Crystal record: MgTi3Fe4 (R-3m)

This crystal was derived from MgTi3Co4 (R-3m) by replacing Co by Fe.

How was it computed?
Structure relaxed by r2SCAN in our DFT code. Also run on that structure: rVV10+SOC (VASP). Relaxed separately: PBEsol (our DFT code).

Computing times, on virtual CPUs of a shared AMD EPYC server
Method | k-points | One run
r2SCAN (our DFT code) | 10×10×10 | 81 s on 2 CPUs
r2SCAN (VASP) | 10×10×10 | not given
PBEsol (our DFT code) | 10×10×10 | 90 s on 1 CPU
rVV10+SOC (VASP) | 10×10×10 | not given
v2-sregTM (VASP) | 10×10×10 | not given
r2SCAN (our DFT code, second run) | 10×10×10 | 1.8 min on 1 CPU
PBEsol+DMFT (w2dynamics) | 10×10×10 | not given
One run is the wall time to compute the 8-atom cell from scratch, at fixed geometry with those k-points, plus any analysis of its bands, orbitals and charges, which differs between methods. DMFT's k-points and times are for primitive cells, which can have fewer atoms, and one run covers its bands and all the iterations of its loop.

r2SCAN tends to overstate a metal's moments. The density of states is a broadened average over interpolated bands, and can be 20% or more from the value at the Fermi level itself. Bulk MgTi3Fe4 was computed with parallel spins. At its relaxed geometry under PBEsol, one antiparallel start ends within 15 meV per magnetic atom, so the true order is left open. That test may not hold for r2SCAN, which finds much larger moments.

What does the calculation predict?
Property | Method and value
Formation energy (eV/atom) | PBEsol gives −0.220
Spin moment per atom (μB) | PBEsol gives 0.15, rVV10+SOC gives 0.19
Volume per atom (Å³) | PBEsol gives 12.55
Density of states at E_F (states/eV per atom) | PBEsol gives 0.90, rVV10+SOC gives 0.96
Highest phonon at Γ (cm⁻¹) | PBEsol gives 364

The force field EAM disagrees on the volume per atom, giving 14.77 Å³. The hybrid HISS in our DFT code has no result, as its electronic state failed the program's own checks. The hybrid HSE06 in our DFT code has no result, as its electronic state failed the program's own checks. Dynamical mean-field theory (PBEsol+DMFT in w2dynamics; U = 6.6 eV and J = 0.82 eV on Fe d; U = 3.7 eV and J = 0.57 eV on Ti d) describes the paramagnet at 600 K. Such results depend on U and J. The paramagnet is a Fermi liquid. It has a mass enhancement of 1.6 and no large unscreened d moment.

What is known of its stability?
At 0 K, PBEsol finds no imaginary vibration at the zone centre.

Where are the atoms?
The crystal is trigonal (R-3m). Its primitive cell in extended XYZ format, in Å:
8
Lattice="2.1529 3.7289 0 -2.1529 3.7289 0 0 -2.486 7.0791" pbc="T T T"
Mg 0 0 0
Ti 0 2.486 3.54
Ti 0 0 5.356
Ti 0 4.972 1.723
Fe 0 0 2.69
Fe 0 4.972 4.389
Fe 0 2.486 0.974
Fe 0 2.486 6.105